Relaxed structures: In2Ga2PAs3

One point defect at a time was put into In2Ga2PAs3: In-on-P antisite; As vacancy (site 1 of 3). The perfect cell has 32 atoms. Its lattice was held, and the atoms relaxed.

In2Ga2PAs3 (Pmm2), relaxed in PBE (VASP):
{"group": "Pmm2", "cell": {"a": 4.162, "b": 4.182, "c": 11.873}, "sites": [["As", "1b", 0, 0.5, 0.6155], ["As", "1c", 0.5, 0, 0.3805], ["As", "1c", 0.5, 0, 0.8897], ["Ga", "1d", 0.5, 0.5, 0.0064], ["Ga", "1d", 0.5, 0.5, 0.4974], ["In", "1a", 0, 0, 0.2428], ["In", "1a", 0, 0, 0.7522], ["P", "1b", 0, 0.5, 0.1155]]}

A neutral In-on-P antisite in In2Ga2PAs3 (Pmm2), 32-atom cell, relaxed in PBE (VASP):
{"group": "Fmm2", "cell": {"a": 8.364, "b": 16.649, "c": 23.747}, "sites": [["As", "4a", 0, 0, 0.0566], ["As", "4a", 0, 0, 0.5599], ["As", "8c", 0, 0.2487, 0.5574], ["As", "16e", 0.2481, 0.1267, 0.194], ["As", "16e", 0.2495, 0.1257, 0.9412], ["Ga", "8c", 0, 0.1232, 0.4997], ["Ga", "8c", 0, 0.1233, 0.7506], ["Ga", "8c", 0, 0.127, 0.9997], ["Ga", "8c", 0, 0.1404, 0.2541], ["In", "4a", 0, 0, 0.3023], ["In", "8b", 0.25, 0.25, 0.1246], ["In", "8b", 0.25, 0.25, 0.3718], ["In", "8d", 0.2294, 0, 0.8747], ["In", "8d", 0.2454, 0, 0.1268], ["P", "4a", 0, 0, 0.8043], ["P", "8c", 0, 0.2404, 0.8087]]}

A neutral As vacancy (site 1 of 3) in In2Ga2PAs3 (Pmm2), 32-atom cell, relaxed in PBE (VASP):
{"group": "Fmm2", "cell": {"a": 8.364, "b": 16.649, "c": 23.747}, "sites": [["As", "4a", 0, 0, 0.0662], ["As", "8c", 0, 0.2452, 0.0629], ["As", "16e", 0.2465, 0.1175, 0.6934], ["As", "16e", 0.2469, 0.1243, 0.9419], ["Ga", "8c", 0, 0.1197, 0.0038], ["Ga", "8c", 0, 0.1225, 0.2506], ["Ga", "8c", 0, 0.1255, 0.7533], ["Ga", "8c", 0, 0.1471, 0.4929], ["In", "8b", 0.25, 0.25, 0.1328], ["In", "8b", 0.25, 0.25, 0.3708], ["In", "8d", 0.1926, 0, 0.6134], ["In", "8d", 0.2474, 0, 0.3713], ["P", "4a", 0, 0, 0.3075], ["P", "4a", 0, 0, 0.8094], ["P", "8c", 0, 0.2487, 0.3071]]}
